Relaxed structures: V3Au

In V3Au, every V atom was replaced by Nb or Ta. Each began in the structure of V3Au, and the atoms and the lattice relaxed within its symmetry.

V3Au (Pm-3n), relaxed in PBEsol (GPAW):
{"group": "Pm-3n", "cell": {"a": 4.825}, "sites": [["Au", "2a", 0, 0, 0], ["V", "6c", 0, 0.5, 0.25]]}

Ta3Au (Pm-3n), held on the lattice of V3Au, relaxed in PBEsol (GPAW):
{"group": "Pm-3n", "cell": {"a": 4.825}, "sites": [["Au", "2a", 0, 0, 0], ["Ta", "6c", 0, 0.5, 0.25]]}
